Relaxed structures: Mg2SiO4

In Mg2SiO4, every Si atom was replaced by Ti, Ge or Sn. Each began in the structure of Mg2SiO4, and the atoms and the lattice relaxed within its symmetry.

Mg2TiO4 (P-3m1), relaxed in PBEsol (VASP):
{"group": "P-3m1", "cell": {"a": 5.996, "c": 5.08}, "sites": [["Mg", "1a", 0, 0, 0], ["Mg", "3f", 0, 0.5, 0.5], ["O", "2d", "1/3", "2/3", 0.3049], ["O", "6i", 0.1796, 0.3591, 0.7713], ["Ti", "2d", "1/3", "2/3", 0.9424]]}

Mg2SnO4 (P-3m1), relaxed in PBEsol (VASP):
{"group": "P-3m1", "cell": {"a": 6.08, "c": 5.259}, "sites": [["Mg", "1a", 0, 0, 0], ["Mg", "3f", 0, 0.5, 0.5], ["O", "2d", "1/3", "2/3", 0.3267], ["O", "6i", 0.1728, 0.3456, 0.7633], ["Sn", "2d", "1/3", "2/3", 0.9594]]}

Mg2TiO4 (P-3m1), held on the lattice of Mg2SiO4, relaxed in PBEsol (VASP):
{"group": "P-3m1", "cell": {"a": 5.94, "c": 4.792}, "sites": [["Mg", "1a", 0, 0, 0], ["Mg", "3f", 0, 0.5, 0.5], ["O", "2d", "1/3", "2/3", 0.3119], ["O", "6i", 0.1768, 0.3537, 0.7685], ["Ti", "2d", "1/3", "2/3", 0.9395]]}
